Relaxed structures: YSc2Al

One point defect at a time was put into YSc2Al: Al-on-Sc antisite; Al-on-Y antisite. The perfect cell has 32 atoms. Its lattice was held, and the atoms relaxed.

YSc2Al (P4/mmm), relaxed in BEEF-vdW (VASP):
{"group": "P4/mmm", "cell": {"a": 4.528, "c": 4.574}, "sites": [["Al", "1c", 0.5, 0.5, 0], ["Sc", "2e", 0, 0.5, 0.5], ["Y", "1a", 0, 0, 0]]}

YSc2Al (P4/mmm), relaxed in r2SCAN+rVV10 (our DFT code):
{"group": "P4/mmm", "cell": {"a": 4.531, "c": 4.554}, "sites": [["Al", "1c", 0.5, 0.5, 0], ["Sc", "2e", 0, 0.5, 0.5], ["Y", "1a", 0, 0, 0]]}

A neutral Al-on-Sc antisite in YSc2Al (P4/mmm), 32-atom cell, relaxed in r2SCAN (our DFT code):
{"group": "Fmmm", "cell": {"a": 9.14, "b": 18.175, "c": 18.175}, "sites": [["Al", "4a", 0, 0, 0], ["Al", "16k", 0.25, 0.1243, 0.25], ["Al", "16o", 0.2471, 0.1264, 0.5], ["Sc", "4b", 0, 0, 0.5], ["Sc", "8c", 0, 0.25, 0.25], ["Sc", "8h", 0, 0.2492, 0], ["Sc", "8i", 0, 0, 0.253], ["Sc", "16m", 0, 0.1206, 0.1191], ["Sc", "16m", 0, 0.125, 0.3778], ["Y", "16j", 0.25, 0.25, 0.1252], ["Y", "16n", 0.243, 0, 0.1226]]}

A neutral Al-on-Sc antisite in YSc2Al (P4/mmm), 32-atom cell, relaxed in PBEsol (our DFT code):
{"group": "Fmmm", "cell": {"a": 9.038, "b": 17.932, "c": 17.932}, "sites": [["Al", "4a", 0, 0, 0], ["Al", "16k", 0.25, 0.1245, 0.25], ["Al", "16o", 0.2478, 0.1261, 0.5], ["Sc", "4b", 0, 0, 0.5], ["Sc", "8c", 0, 0.25, 0.25], ["Sc", "8h", 0, 0.2495, 0], ["Sc", "8i", 0, 0, 0.2525], ["Sc", "16m", 0, 0.1214, 0.1198], ["Sc", "16m", 0, 0.1251, 0.3773], ["Y", "16j", 0.25, 0.25, 0.1253], ["Y", "16n", 0.2441, 0, 0.1229]]}

A neutral Al-on-Sc antisite in YSc2Al (P4/mmm), 32-atom cell, relaxed in BEEF-vdW (VASP):
{"group": "Fmmm", "cell": {"a": 9.149, "b": 18.113, "c": 18.113}, "sites": [["Al", "4a", 0, 0, 0], ["Al", "16k", 0.25, 0.1244, 0.25], ["Al", "16o", 0.2475, 0.1263, 0.5], ["Sc", "4b", 0, 0, 0.5], ["Sc", "8c", 0, 0.25, 0.25], ["Sc", "8h", 0, 0.2494, 0], ["Sc", "8i", 0, 0, 0.2526], ["Sc", "16m", 0, 0.1214, 0.1194], ["Sc", "16m", 0, 0.125, 0.3774], ["Y", "16j", 0.25, 0.25, 0.1253], ["Y", "16n", 0.2438, 0, 0.1227]]}

A neutral Al-on-Sc antisite in YSc2Al (P4/mmm), 32-atom cell, relaxed in r2SCAN+rVV10 (our DFT code):
{"group": "Fmmm", "cell": {"a": 9.108, "b": 18.122, "c": 18.122}, "sites": [["Al", "4a", 0, 0, 0], ["Al", "16k", 0.25, 0.1244, 0.25], ["Al", "16o", 0.2473, 0.1263, 0.5], ["Sc", "4b", 0, 0, 0.5], ["Sc", "8c", 0, 0.25, 0.25], ["Sc", "8h", 0, 0.2492, 0], ["Sc", "8i", 0, 0, 0.2531], ["Sc", "16m", 0, 0.1206, 0.1193], ["Sc", "16m", 0, 0.125, 0.3779], ["Y", "16j", 0.25, 0.25, 0.1252], ["Y", "16n", 0.243, 0, 0.1227]]}

A neutral Al-on-Y antisite in YSc2Al (P4/mmm), 32-atom cell, relaxed in r2SCAN (our DFT code):
{"group": "I4/mmm", "cell": {"a": 12.852, "c": 9.14}, "sites": [["Al", "2a", 0, 0, 0], ["Al", "8i", 0, 0.2504, 0], ["Al", "8j", 0, 0.2488, 0.5], ["Sc", "16k", 0.1271, 0.3729, 0.25], ["Sc", "16m", 0.1195, 0.1195, 0.233], ["Y", "2b", 0, 0, 0.5], ["Y", "4c", 0, 0.5, 0], ["Y", "8h", 0.2438, 0.2438, 0.5]]}

A neutral Al-on-Y antisite in YSc2Al (P4/mmm), 32-atom cell, relaxed in PBEsol (our DFT code):
{"group": "I4/mmm", "cell": {"a": 12.68, "c": 9.038}, "sites": [["Al", "2a", 0, 0, 0], ["Al", "8i", 0, 0.2498, 0], ["Al", "8j", 0, 0.2488, 0.5], ["Sc", "16k", 0.1265, 0.3735, 0.25], ["Sc", "16m", 0.1205, 0.1205, 0.2362], ["Y", "2b", 0, 0, 0.5], ["Y", "4c", 0, 0.5, 0], ["Y", "8h", 0.245, 0.245, 0.5]]}

A neutral Al-on-Y antisite in YSc2Al (P4/mmm), 32-atom cell, relaxed in BEEF-vdW (VASP):
{"group": "I4/mmm", "cell": {"a": 12.808, "c": 9.149}, "sites": [["Al", "2a", 0, 0, 0], ["Al", "8i", 0, 0.2499, 0], ["Al", "8j", 0, 0.2488, 0.5], ["Sc", "16k", 0.1266, 0.3734, 0.25], ["Sc", "16m", 0.1202, 0.1202, 0.2348], ["Y", "2b", 0, 0, 0.5], ["Y", "4c", 0, 0.5, 0], ["Y", "8h", 0.2446, 0.2446, 0.5]]}

A neutral Al-on-Y antisite in YSc2Al (P4/mmm), 32-atom cell, relaxed in r2SCAN+rVV10 (our DFT code):
{"group": "I4/mmm", "cell": {"a": 12.815, "c": 9.108}, "sites": [["Al", "2a", 0, 0, 0], ["Al", "8i", 0, 0.2502, 0], ["Al", "8j", 0, 0.2487, 0.5], ["Sc", "16k", 0.1271, 0.3729, 0.25], ["Sc", "16m", 0.1195, 0.1195, 0.2338], ["Y", "2b", 0, 0, 0.5], ["Y", "4c", 0, 0.5, 0], ["Y", "8h", 0.244, 0.244, 0.5]]}
